Crystal record: Ba2CoIn2O6 (Cm)

The starting structure is that of Tl2Ba2CuO6 (I4/mmm), with Cu replaced by Co, and Tl replaced by In.

Method
VASP relaxed the atoms and the lattice in PBE+U, with PBE PAW potentials (O, Co, In_d, Ba_sv_GW), a 520 eV cutoff, Gaussian smearing of 0.05 eV, U = 3.32 eV on Co d and 6×6×6 k-points along the computed cell's own vectors. r2SCAN was run once at that geometry, with no U, from the same starting spins. The spins are collinear and spin–orbit coupling is left out, so no moment has an orbital part. An atom's moment is the part within a sphere round it, so the atoms' moments needn't add up to the cell's. In a test, such moments on V to Ni lay typically 0.2 to 0.4 μB from measured ordered moments. In a test, a search of spin orders like the one below ended with antiparallel spins for three in four known antiferromagnets, and with parallel ones for seven in eight ferromagnets.

Computing times, on virtual CPUs of a shared server
Method | k-points | Work | Runs | Total CPU time
PBE+U (VASP) | 6×6×6 | 1 cell of 11 atoms, relaxed | 30 | 25 h
r2SCAN (VASP) | 6×6×6 | 1 cell of 11 atoms, fixed geometry | 1 | 3.2 h
A total includes any relaxation, mostly from another method's geometry, and further runs for band edges, spin states, other properties or references, whose cells and meshes can differ.

The relaxed crystal lies within 0.1 Å of the higher symmetry Imm2. In a test of crystals so near a higher symmetry, about one in twenty had stopped over 1 meV per atom short of its minimum. In a metal, r2SCAN tends to overstate moments. The PBE+U formation energy is against the pure elements, each relaxed by the same method but with no U on Co. It includes the fitted corrections of Wang et al. (2021) that the Materials Project uses: −0.687 eV for each O and −1.638 eV for each Co. In a test on known compounds, such values lay typically 0.05 eV per atom from measured enthalpies, and over 0.18 in one case of ten. It doesn't show whether the crystal is stable against other compounds.

Structure
The crystal is monoclinic (Cm). Its 11-atom cell in extended XYZ format, in Å:
11
Lattice="0.0224 -3.8651 0 -3.9874 0.0224 0 2.0049 -1.9438 -11.7784" pbc="T T T"
O 0.627 -3.886 -5.141
O -1.378 -1.943 -6.655
O -1.971 -1.93 -2.815
O 0.034 -3.874 -8.981
O -0.059 -1.937 -0.009
O -2.065 0.006 -0.009
Co -2.053 -1.926 -0.009
In -0.382 -3.87 -7.006
In -2.386 -1.926 -4.79
Ba -0.053 -3.87 -1.95
Ba -2.058 -1.926 -9.846

Spin moments in μB, in the same order of atoms:
PBE+U: 0.00 0.00 0.00 0.00 0.06 0.07 2.55 0.00 0.00 0.00 0.00
r2SCAN: 0.00 0.00 0.00 0.00 0.14 0.17 2.46 0.00 0.00 0.00 0.00

Results
Property | Method and value
Net spin moment of the 11-atom cell | PBE+U gives 2.74 μB, r2SCAN gives 2.79 μB
Formation energy | PBE+U gives −2.162 eV/atom
Volume | PBE+U gives 16.50 Å³ per atom

In PBE+U the state given has parallel spins, and no gap or one of under 0.1 eV. Its spins started with sizes of 4 μB on Co. The crystal was first relaxed from a start with parallel spins, and two other patterns of signs were then tried at that geometry. The first state was taken further. The nearest other had antiparallel spins that cancel, and lay within 1 meV per atom of Co of it, above or below. So small a difference leaves the true order open. While the symmetry was kept, the lowest of these states had partly filled d levels and no gap. So it was relaxed again with no symmetry, which lets the d orbitals fill otherwise. That lowered it by 104 meV per atom, and gave the structure and values here. The orders weren't compared again. Any distortions of under 0.02 Å were then averaged out. The crystal started in the space group I4/mmm and ended in Cm. That change may belong to this one state at 0 K, and need not be seen in a sample.